Relaxed structures: BaAg2SiTe3Se

In BaAg2SiTe3Se, every Ag atom was replaced by Li, Cu or Au. Each began in the structure of BaAg2SiTe3Se, and the atoms and the lattice relaxed within its symmetry.

BaAg2SiTe3Se (Cm), relaxed in PBEsol (our DFT code):
{"group": "Cm", "cell": {"a": 8.723, "b": 10.472, "c": 6.62, "beta": 129.08}, "sites": [["Ag", "4b", 0.0155, 0.2543, 0.006], ["Ba", "2a", 0.4741, 0.5, 0.4499], ["Se", "2a", 0.0131, 0.5, 0.8687], ["Si", "2a", 0.0034, 0.5, 0.5165], ["Te", "2a", 0.156, 0, 0.0968], ["Te", "4b", 0.1657, 0.3029, 0.5124]]}

BaAg2SiTe3Se (Cm), relaxed in vdW-DF2 (VASP):
{"group": "Cm", "cell": {"a": 9.156, "b": 11.077, "c": 7.014, "beta": 129.56}, "sites": [["Ag", "4b", 0.0056, 0.2552, 0.9939], ["Ba", "2a", 0.4882, 0.5, 0.4746], ["Se", "2a", 0.032, 0.5, 0.8728], ["Si", "2a", 0.005, 0.5, 0.5177], ["Te", "2a", 0.1554, 0, 0.1143], ["Te", "4b", 0.1585, 0.3071, 0.5008]]}

BaAg2SiTe3Se (Cm), relaxed in HSE06 (our DFT code):
{"group": "Cm", "cell": {"a": 8.993, "b": 10.622, "c": 6.795, "beta": 129.99}, "sites": [["Ag", "4b", 0.0058, 0.2555, 0.9919], ["Ba", "2a", 0.486, 0.5, 0.4739], ["Se", "2a", 0.0347, 0.5, 0.8755], ["Si", "2a", 0.0053, 0.5, 0.5181], ["Te", "2a", 0.1569, 0, 0.1166], ["Te", "4b", 0.1572, 0.3069, 0.5004]]}

BaAg2SiTe3Se (Cm), relaxed in r2SCAN0 (our DFT code):
{"group": "Cm", "cell": {"a": 8.875, "b": 10.648, "c": 6.757, "beta": 129.59}, "sites": [["Ag", "4b", 0.0068, 0.2553, 0.9944], ["Ba", "2a", 0.4868, 0.5, 0.4724], ["Se", "2a", 0.0301, 0.5, 0.8718], ["Si", "2a", 0.0046, 0.5, 0.5175], ["Te", "2a", 0.1576, 0, 0.1137], ["Te", "4b", 0.1581, 0.3074, 0.5022]]}

BaAg2SiTe3Se (Cm), relaxed in rev-vdW-DF2 (CP2K):
{"group": "Cm", "cell": {"a": 8.822, "b": 10.714, "c": 6.75, "beta": 128.7}, "sites": [["Ag", "4b", 0.018, 0.2547, 0.0108], ["Ba", "2a", 0.473, 0.5, 0.4458], ["Se", "2a", 0.0064, 0.5, 0.8594], ["Si", "2a", 0.0017, 0.5, 0.513], ["Te", "2a", 0.1572, 0, 0.0971], ["Te", "4b", 0.1673, 0.3048, 0.5158]]}

BaLi2SiTe3Se (Cm), relaxed in vdW-DF2 (VASP):
{"group": "Cm", "cell": {"a": 9.223, "b": 10.761, "c": 6.908, "beta": 130.37}, "sites": [["Ba", "2a", 0.4881, 0.5, 0.4773], ["Li", "4b", 0.0073, 0.2646, 0.9888], ["Se", "2a", 0.0326, 0.5, 0.8816], ["Si", "2a", 0.004, 0.5, 0.5175], ["Te", "2a", 0.1487, 0, 0.1113], ["Te", "4b", 0.1604, 0.3044, 0.5017]]}

BaLi2SiTe3Se (Cm), relaxed in r2SCAN (our DFT code):
{"group": "Cm", "cell": {"a": 8.838, "b": 10.596, "c": 6.723, "beta": 129.75}, "sites": [["Ba", "2a", 0.49, 0.5, 0.4805], ["Li", "4b", 0.0118, 0.2628, 0.9892], ["Se", "2a", 0.0264, 0.5, 0.8761], ["Si", "2a", 0.0024, 0.5, 0.5176], ["Te", "2a", 0.148, 0, 0.1122], ["Te", "4b", 0.1593, 0.3062, 0.5019]]}

BaLi2SiTe3Se (Cm), relaxed in HSE06 (our DFT code):
{"group": "Cm", "cell": {"a": 8.854, "b": 10.534, "c": 6.714, "beta": 129.92}, "sites": [["Ba", "2a", 0.4899, 0.5, 0.4804], ["Li", "4b", 0.011, 0.2627, 0.9892], ["Se", "2a", 0.0267, 0.5, 0.876], ["Si", "2a", 0.0025, 0.5, 0.5173], ["Te", "2a", 0.1482, 0, 0.1133], ["Te", "4b", 0.1597, 0.3065, 0.5017]]}

BaLi2SiTe3Se (Cm), relaxed in rev-vdW-DF2 (CP2K):
{"group": "Cm", "cell": {"a": 8.829, "b": 10.575, "c": 6.731, "beta": 129.8}, "sites": [["Ba", "2a", 0.4894, 0.5, 0.4788], ["Li", "4b", 0.0111, 0.2601, 0.9921], ["Se", "2a", 0.0256, 0.5, 0.8786], ["Si", "2a", 0.0027, 0.5, 0.5155], ["Te", "2a", 0.1443, 0, 0.1075], ["Te", "4b", 0.1623, 0.304, 0.502]]}

BaCu2SiTe3Se (Cm), relaxed in vdW-DF2 (VASP) (doubtful: it relaxed to a cell whose proportions differ from the given one's by over 8%):
{"group": "Cm", "cell": {"a": 9.574, "b": 10.469, "c": 6.839, "beta": 131.92}, "sites": [["Ba", "2a", 0.4728, 0.5, 0.4439], ["Cu", "4b", 0.006, 0.2506, 0.0045], ["Se", "2a", 0.0283, 0.5, 0.8798], ["Si", "2a", 0.0071, 0.5, 0.5184], ["Te", "2a", 0.1548, 0, 0.0955], ["Te", "4b", 0.167, 0.3006, 0.5111]]}

BaCu2SiTe3Se (Cm), relaxed in r2SCAN (our DFT code):
{"group": "Cm", "cell": {"a": 9.495, "b": 9.834, "c": 6.478, "beta": 131.58}, "sites": [["Ba", "2a", 0.4469, 0.5, 0.3968], ["Cu", "4b", 0.0183, 0.249, 0.0181], ["Se", "2a", 0.0071, 0.5, 0.8705], ["Si", "2a", 0.0047, 0.5, 0.5166], ["Te", "2a", 0.1627, 0, 0.0815], ["Te", "4b", 0.1754, 0.298, 0.5336]]}

BaCu2SiTe3Se (Cm), relaxed in HSE06 (our DFT code):
{"group": "Cm", "cell": {"a": 9.337, "b": 10.023, "c": 6.618, "beta": 131.94}, "sites": [["Ba", "2a", 0.4698, 0.5, 0.444], ["Cu", "4b", 0.008, 0.2556, 0.0012], ["Se", "2a", 0.0269, 0.5, 0.8799], ["Si", "2a", 0.0062, 0.5, 0.5178], ["Te", "2a", 0.1558, 0, 0.0998], ["Te", "4b", 0.1671, 0.3013, 0.5124]]}

BaCu2SiTe3Se (Cm), relaxed in rev-vdW-DF2 (CP2K):
{"group": "Cm", "cell": {"a": 9.475, "b": 9.845, "c": 6.454, "beta": 130.79}, "sites": [["Ba", "2a", 0.4346, 0.5, 0.3709], ["Cu", "4b", 0.026, 0.2449, 0.0316], ["Se", "2a", 0.491, 0, 0.8605], ["Si", "2a", 0.0038, 0.5, 0.514], ["Te", "2a", 0.1656, 0, 0.0672], ["Te", "4b", 0.1809, 0.2952, 0.5465]]}

BaAu2SiTe3Se (Cm), unstable to distortion according to a learned potential, relaxed in HSE06 (our DFT code):
{"group": "Cm", "cell": {"a": 9.818, "b": 10.031, "c": 6.692, "beta": 132.0}, "sites": [["Au", "4b", 0.0285, 0.2163, 0.0499], ["Ba", "2a", 0.4178, 0.5, 0.3673], ["Se", "2a", 0.491, 0, 0.8349], ["Si", "2a", 0.0081, 0.5, 0.5175], ["Te", "2a", 0.1945, 0, 0.0576], ["Te", "4b", 0.1703, 0.2959, 0.5458]]}

BaAu2SiTe3Se (Cm), unstable to distortion according to a learned potential, relaxed in rev-vdW-DF2 (CP2K):
{"group": "Cm", "cell": {"a": 9.944, "b": 9.693, "c": 6.604, "beta": 130.83}, "sites": [["Au", "4b", 0.4379, 0.2534, 0.9256], ["Ba", "2a", 0.097, 0, 0.6931], ["Se", "2a", 0.0364, 0.5, 0.1747], ["Si", "2a", 0.0091, 0.5, 0.5011], ["Te", "2a", 0.3211, 0.5, 0.9679], ["Te", "4b", 0.3259, 0.2074, 0.4216]]}

BaAu2SiTe3Se (Cm), held on the lattice of BaAg2SiTe3Se, relaxed in PBEsol (our DFT code):
{"group": "Cm", "cell": {"a": 8.725, "b": 10.471, "c": 6.619, "beta": 129.08}, "sites": [["Au", "4b", 0.0201, 0.2327, 0.0462], ["Ba", "2a", 0.448, 0.5, 0.3856], ["Se", "2a", 0.4807, 0, 0.8388], ["Si", "2a", 0.0045, 0.5, 0.5164], ["Te", "2a", 0.1758, 0, 0.0666], ["Te", "4b", 0.1799, 0.3018, 0.5344]]}

BaAu2SiTe3Se (Cm), held on the lattice of BaAg2SiTe3Se, relaxed in vdW-DF2 (VASP):
{"group": "Cm", "cell": {"a": 9.151, "b": 11.079, "c": 7.015, "beta": 129.55}, "sites": [["Au", "4b", 0.0283, 0.2088, 0.0823], ["Ba", "2a", 0.4327, 0.5, 0.3721], ["Se", "2a", 0.4723, 0, 0.8043], ["Si", "2a", 0.0026, 0.5, 0.5043], ["Te", "2a", 0.1839, 0, 0.0492], ["Te", "4b", 0.1803, 0.3055, 0.5371]]}

BaAu2SiTe3Se (Cm), held on the lattice of BaAg2SiTe3Se, relaxed in r2SCAN (our DFT code):
{"group": "Cm", "cell": {"a": 8.914, "b": 10.646, "c": 6.761, "beta": 129.63}, "sites": [["Au", "4b", 0.0171, 0.216, 0.0605], ["Ba", "2a", 0.4479, 0.5, 0.3872], ["Se", "2a", 0.4843, 0, 0.8239], ["Si", "2a", 0.0049, 0.5, 0.5115], ["Te", "2a", 0.1809, 0, 0.0625], ["Te", "4b", 0.1783, 0.3046, 0.5313]]}

BaAu2SiTe3Se (Cm), held on the lattice of BaAg2SiTe3Se, relaxed in HSE06 (our DFT code):
{"group": "Cm", "cell": {"a": 8.999, "b": 10.618, "c": 6.796, "beta": 130.0}, "sites": [["Au", "4b", 0.0146, 0.22, 0.0537], ["Ba", "2a", 0.4547, 0.5, 0.3984], ["Se", "2a", 0.4908, 0, 0.8284], ["Si", "2a", 0.0044, 0.5, 0.5112], ["Te", "2a", 0.1782, 0, 0.0685], ["Te", "4b", 0.1758, 0.306, 0.5274]]}

BaAu2SiTe3Se (Cm), held on the lattice of BaAg2SiTe3Se, relaxed in rev-vdW-DF2 (CP2K):
{"group": "Cm", "cell": {"a": 8.82, "b": 10.711, "c": 6.749, "beta": 128.67}, "sites": [["Au", "4b", 0.0213, 0.2274, 0.057], ["Ba", "2a", 0.4397, 0.5, 0.3719], ["Se", "2a", 0.4729, 0, 0.8244], ["Si", "2a", 0.005, 0.5, 0.5131], ["Te", "2a", 0.1815, 0, 0.0644], ["Te", "4b", 0.1836, 0.3031, 0.5405]]}
